Relaxed structures: K2PtS2

Films of K2PtS2 with (010) faces were cut to different thicknesses. Each has the bulk's composition, and bare surfaces. The in-plane lattice was held at the bulk's, and all atoms relaxed.

K2PtS2 (Immm), relaxed in LDA (VASP):
{"group": "Immm", "cell": {"a": 3.583, "b": 6.865, "c": 9.17}, "sites": [["K", "4j", 0, 0.5, 0.1931], ["Pt", "2a", 0, 0, 0], ["S", "4h", 0, 0.2799, 0.5]]}

The (010) surface of K2PtS2 (Immm), 6.9 Å film, relaxed in LDA (VASP):
10
Lattice="3.5833 0 0 0 9.169 0 0 0 19.4532" pbc="T T F"
S 0.001 4.584 6.855
K 0.001 1.925 8.059
K 0.001 7.244 8.059
Pt 1.793 4.584 8.386
S 1.793 0 9.549
S 0.001 4.584 9.904
Pt 0.001 0 11.067
K 1.793 2.66 11.394
K 1.793 6.509 11.394
S 1.793 0 12.598

The (010) surface of K2PtS2 (Immm), 10.3 Å film, relaxed in LDA (VASP):
15
Lattice="3.5833 0 0 0 9.169 0 0 0 22.8851" pbc="T T F"
S 0.001 4.584 6.591
K 0.001 1.965 8.112
Pt 1.793 4.584 8.105
K 0.001 7.204 8.112
S 0.001 4.584 9.633
S 1.793 0 9.916
Pt 0.001 0 11.443
K 1.793 2.858 11.443
K 1.793 6.311 11.443
S 1.793 0 12.969
S 0.001 4.584 13.252
K 0.001 1.965 14.773
Pt 1.793 4.584 14.78
K 0.001 7.204 14.773
S 0.001 4.584 16.294

The (010) surface of K2PtS2 (Immm), 13.7 Å film, relaxed in LDA (VASP):
20
Lattice="3.5833 0 0 0 9.169 0 0 0 26.3171" pbc="T T F"
S 0.002 4.584 6.701
K 0.002 1.96 8.1
K 0.002 7.209 8.1
Pt 1.793 4.584 8.224
S 1.793 0 9.72
S 0.002 4.584 9.747
Pt 0.002 0 11.227
K 1.793 2.843 11.504
K 1.793 6.326 11.504
S 1.793 0 12.749
S 0.002 4.584 13.568
K 0.002 1.742 14.813
K 0.002 7.427 14.813
Pt 1.793 4.584 15.09
S 1.793 0 16.57
S 0.002 4.584 16.597
Pt 0.002 0 18.093
K 1.793 2.625 18.217
K 1.793 6.544 18.217
S 1.793 0 19.616
